Relaxed structures: TiVO4

In TiVO4, one O atom in 24 (site 3 of 4) was replaced by N, P or S. All runs used one cell of 36 atoms, in which the atoms and the lattice relaxed.

TiVO4 (P-1), spin-polarized, relaxed in r2SCAN:
{"group": "P-1", "cell": {"a": 3.728, "b": 6.359, "c": 6.458, "alpha": 106.25, "beta": 90.02, "gamma": 107.04}, "sites": [["O", "2i", 0.0574, 0.1151, 0.8718], ["O", "2i", 0.1339, 0.2672, 0.5142], ["O", "2i", 0.2624, 0.5247, 0.1461], ["O", "2i", 0.3589, 0.7182, 0.7858], ["Ti", "2i", 0.1011, 0.2019, 0.1974], ["V", "2i", 0.197, 0.3943, 0.7804]]}

TiVO4 (P-1), spin-polarized, relaxed in PBEsol:
{"group": "P-1", "cell": {"a": 3.708, "b": 6.323, "c": 6.448, "alpha": 106.45, "beta": 90.0, "gamma": 107.05}, "sites": [["O", "2i", 0.0582, 0.1166, 0.8709], ["O", "2i", 0.1341, 0.2681, 0.5135], ["O", "2i", 0.2652, 0.5303, 0.1477], ["O", "2i", 0.358, 0.716, 0.7886], ["Ti", "2i", 0.1018, 0.2034, 0.2012], ["V", "2i", 0.1959, 0.3918, 0.7832]]}

N substituting for O (site 3 of 4) in TiVO4 (P-1), 1 in 24, spin-polarized, relaxed in r2SCAN:
36
Lattice="-1.8665 -3.7311 6.1697 4.1981 1.8654 6.1536 -6.0642 5.5962 0.0158" pbc="T T T"
Ti -5.231 5.596 1.234
O -4.749 3.742 1.335
V -2.806 3.826 1.354
O -2.553 0.001 2.993
O -2.52 3.716 2.999
O 0.642 0.002 3.176
V 0.93 0 4.819
V -5.119 1.866 4.82
O -3.176 5.604 4.843
Ti -2.729 -0.007 4.948
O -3.167 1.864 4.869
Ti -2.727 3.738 4.935
O -4.782 0 5.266
O 1.291 1.865 5.258
O -4.778 3.731 5.265
O -0.94 -0.009 5.377
O -6.979 1.866 5.414
O -0.937 3.739 5.37
O -2.818 -0.047 6.964
O 1.021 -0.004 7.049
O 3.252 1.866 6.957
O 1.021 3.734 7.044
O -2.816 3.777 6.959
N -4.866 1.866 7.171
Ti -1.005 -0.006 7.388
Ti -1.005 3.735 7.377
O -0.545 -1.876 7.496
O -0.595 1.864 7.477
V 1.367 1.865 7.503
V -4.666 3.636 7.527
O -4.366 3.743 9.173
O -1.206 -0.008 9.337
O -1.201 3.737 9.328
V -0.933 -0.002 10.986
O 1.023 -0.007 11.005
Ti 1.482 -1.866 11.091

N substituting for O (site 3 of 4) in TiVO4 (P-1), 1 in 24, spin-polarized, relaxed in PBEsol:
36
Lattice="-1.864 -3.7195 6.1485 4.1677 1.858 6.124 -6.0306 5.5764 0.022" pbc="T T T"
Ti -5.167 5.579 1.23
O -4.722 3.717 1.331
V -2.786 3.802 1.337
O -2.557 -0.002 2.987
O -2.516 3.714 2.997
O 0.658 0 3.153
V 0.905 -0.001 4.805
Ti -2.72 -0.01 4.923
V -5.102 1.856 4.852
O -3.159 1.854 4.873
Ti -2.713 3.724 4.906
O -3.174 5.582 4.854
O -4.795 -0.008 5.245
O 1.243 1.858 5.208
O -4.783 3.721 5.237
O -0.923 -0.015 5.338
O -0.921 3.724 5.344
O -6.94 1.859 5.379
O -2.815 -0.036 6.941
O 3.215 1.862 6.928
O -2.813 3.752 6.945
O 1.034 0.009 7.021
O 1.033 3.705 7.019
N -4.87 1.858 7.117
Ti -1.007 0 7.377
O -0.581 1.855 7.432
Ti -1.011 3.715 7.39
O -0.55 -1.856 7.46
V 1.378 1.858 7.455
V -4.64 3.634 7.486
O -4.37 3.716 9.147
O -1.206 0.002 9.302
O -1.189 3.712 9.307
Ti 1.451 -1.863 11.034
V -0.96 -0.003 10.962
O 0.989 -0.008 10.978

P substituting for O (site 3 of 4) in TiVO4 (P-1), 1 in 24, spin-polarized, relaxed in r2SCAN:
36
Lattice="-1.8683 -3.7882 6.3065 4.129 1.9031 6.2735 -5.9939 5.6878 0.0428" pbc="T T T"
Ti -5.077 5.69 1.266
O -4.632 3.773 1.428
V -2.704 3.547 1.606
O -2.597 0.005 3.069
O 0.537 0.049 3.174
O -2.397 3.468 3.221
V 0.851 0.017 4.799
O -3.156 5.732 4.822
V -5.113 1.893 4.875
Ti -2.795 -0.035 5.032
O -3.173 1.885 5.149
Ti -2.786 3.855 5.103
O -4.786 -0.019 5.226
O -4.763 3.828 5.199
O 1.208 1.894 5.295
O -0.976 -0.005 5.483
O -0.956 3.815 5.519
O -6.905 1.903 5.613
O -2.824 -0.294 7.077
O 3.165 1.884 7.079
O -2.818 4.12 7.082
O 0.981 0.073 7.156
O 0.971 3.722 7.182
Ti -1.046 -0.024 7.478
P -4.454 1.904 7.53
Ti -1.025 3.818 7.52
O -0.692 1.893 7.606
O -0.501 -1.863 7.684
V 1.286 1.895 7.689
V -4.568 4.045 7.937
O -1.259 -0.013 9.477
O -1.209 3.781 9.482
O -4.226 4.091 9.536
V -1.021 0.007 11.12
O 0.92 -0.009 11.257
Ti 1.346 -1.875 11.441

P substituting for O (site 3 of 4) in TiVO4 (P-1), 1 in 24, spin-polarized, relaxed in PBEsol:
36
Lattice="-1.8602 -3.7794 6.2724 4.1047 1.8941 6.2349 -5.961 5.6695 0.0415" pbc="T T T"
Ti -5.014 5.67 1.262
O -4.601 3.761 1.396
V -2.694 3.531 1.571
O -2.607 0.004 3.05
O 0.565 0.039 3.162
O -2.405 3.468 3.195
V 0.837 -0.001 4.794
O -3.14 5.713 4.809
V -5.085 1.879 4.89
Ti -2.777 -0.034 4.961
Ti -2.759 3.838 5.074
O -3.158 1.881 5.151
O -4.759 3.814 5.177
O 1.177 1.887 5.258
O -0.956 -0.014 5.428
O -0.933 3.797 5.465
O -6.854 1.9 5.563
O -2.82 -0.292 7.033
O -2.808 4.1 7.047
O 0.99 0.075 7.097
O 3.145 1.876 7.051
O 0.974 3.698 7.131
Ti -1.051 -0.021 7.446
P -4.42 1.897 7.469
O -0.697 1.878 7.547
Ti -1.025 3.789 7.53
O -0.498 -1.854 7.635
V 1.289 1.885 7.603
V -4.551 4.034 7.876
O -1.25 -0.012 9.428
O -1.195 3.77 9.432
O -4.223 4.063 9.481
V -1.027 0.017 11.077
O 0.899 -0.018 11.207
Ti 1.332 -1.88 11.385
O -0.689 1.872 11.431

S substituting for O (site 3 of 4) in TiVO4 (P-1), 1 in 24, spin-polarized, relaxed in r2SCAN:
36
Lattice="-1.8757 -3.787 6.338 4.1245 1.8968 6.2951 -5.9973 5.681 0.0459" pbc="T T T"
Ti -5.137 5.684 1.324
O -4.632 3.768 1.449
V -2.683 3.512 1.609
O -2.579 -0.04 3.095
O 0.532 0.043 3.198
O -2.389 3.537 3.225
V 0.858 0.018 4.834
V -5.125 1.884 4.882
O -3.166 5.713 4.872
O -3.167 1.878 5.043
Ti -2.794 -0.023 5.058
Ti -2.79 3.818 5.128
O -4.765 3.815 5.229
O -4.788 -0.021 5.266
O 1.207 1.891 5.304
O -0.974 -0.005 5.517
O -0.951 3.798 5.555
O -6.923 1.893 5.654
O -2.826 -0.242 7.111
O 3.146 1.88 7.106
O -2.824 4.057 7.116
O 0.988 0.076 7.177
O 0.984 3.703 7.242
Ti -1.048 -0.026 7.515
S -4.618 1.905 7.476
Ti -1.027 3.813 7.551
O -0.509 -1.865 7.723
O -0.675 1.887 7.654
V 1.292 1.883 7.74
V -4.562 4.077 7.972
O -1.257 -0.014 9.523
O -1.254 3.768 9.527
O -4.258 4.067 9.582
V -1.026 -0.004 11.164
O 0.912 -0.012 11.323
Ti 1.355 -1.879 11.481

S substituting for O (site 3 of 4) in TiVO4 (P-1), 1 in 24, spin-polarized, relaxed in PBEsol:
36
Lattice="-1.8703 -3.7736 6.3026 4.1041 1.8856 6.2547 -5.9707 5.6553 0.0452" pbc="T T T"
O -4.595 3.761 1.413
Ti -5.123 5.657 1.367
V -2.672 3.499 1.563
O -2.583 -0.041 3.065
O 0.553 0.039 3.191
O -2.402 3.535 3.193
V 0.845 0.006 4.856
V -5.112 1.876 4.898
O -3.156 5.687 4.86
Ti -2.779 -0.028 4.976
O -3.159 1.871 5.032
Ti -2.76 3.792 5.081
O -4.791 -0.027 5.234
O -4.76 3.794 5.226
O 1.178 1.887 5.289
O -0.964 -0.017 5.472
O -0.93 3.778 5.508
O -6.882 1.886 5.597
O -2.831 -0.242 7.074
O 1 0.072 7.119
O 3.128 1.869 7.068
O -2.818 4.031 7.083
O 0.993 3.684 7.202
S -4.595 1.893 7.41
Ti -1.054 -0.028 7.488
O -0.674 1.87 7.595
V 1.291 1.875 7.643
Ti -1.03 3.786 7.564
O -0.497 -1.863 7.659
V -4.545 4.05 7.887
O -1.251 -0.027 9.47
O -1.233 3.76 9.471
O -4.271 4.034 9.506
V -1.037 -0.004 11.121
O 0.89 -0.022 11.264
Ti 1.361 -1.882 11.403

S substituting for O (site 3 of 4) in TiVO4 (P-1), 1 in 24, spin-polarized, relaxed in HSE06:
36
Lattice="-1.8607 -3.7796 6.3492 4.1205 1.8916 6.3139 -5.9781 5.6681 0.0365" pbc="T T T"
Ti -5.116 5.669 1.284
O -4.619 3.76 1.449
V -2.682 3.521 1.648
O -2.551 -0.051 3.117
O 0.558 0.046 3.197
O -2.368 3.589 3.244
V 0.875 0.02 4.812
V -5.095 1.88 4.85
O -3.15 5.698 4.907
O -3.145 1.872 5.015
Ti -2.791 -0.022 5.094
O -4.758 -0.023 5.225
O -4.733 3.807 5.203
Ti -2.785 3.811 5.157
O 1.214 1.886 5.298
O -0.958 -0.003 5.541
O -0.937 3.782 5.585
O -6.904 1.888 5.661
O -2.809 -0.226 7.112
O 3.148 1.88 7.124
O -2.805 4.028 7.127
O 0.993 0.072 7.24
O 0.991 3.696 7.318
S -4.599 1.899 7.425
Ti -1.026 -0.025 7.498
Ti -1.005 3.798 7.538
O -0.504 -1.863 7.736
O -0.657 1.88 7.685
V 1.296 1.875 7.807
V -4.55 4.051 8.011
O -1.244 -0.026 9.531
O -1.246 3.765 9.538
O -4.246 4.006 9.605
V -0.999 -0.011 11.148
O 0.928 -0.015 11.338
Ti 1.351 -1.873 11.525
